Relaxed structures: TiNiGa

In TiNiGa, every Ti atom was replaced by Li or Ce. Each began in the structure of TiNiGa, and the atoms and the lattice relaxed within its symmetry.

TiNiGa (P-62m), relaxed in LDA (VASP):
{"group": "P-62m", "cell": {"a": 6.637, "c": 3.076}, "sites": [["Ga", "3f", 0, 0.2725, 0], ["Ni", "1b", 0, 0, 0.5], ["Ni", "2c", "1/3", "2/3", 0], ["Ti", "3g", 0, 0.6057, 0.5]]}

CeNiGa (P-62m), relaxed in LDA (VASP):
{"group": "P-62m", "cell": {"a": 6.677, "c": 3.947}, "sites": [["Ce", "3g", 0, 0.577, 0.5], ["Ga", "3f", 0, 0.2357, 0], ["Ni", "1b", 0, 0, 0.5], ["Ni", "2c", "1/3", "2/3", 0]]}

LiNiGa (P-62m), held on the lattice of TiNiGa, relaxed in LDA (VASP):
{"group": "P-62m", "cell": {"a": 6.637, "c": 3.076}, "sites": [["Ga", "3f", 0, 0.2828, 0], ["Li", "3g", 0, 0.6099, 0.5], ["Ni", "1b", 0, 0, 0.5], ["Ni", "2c", "1/3", "2/3", 0]]}
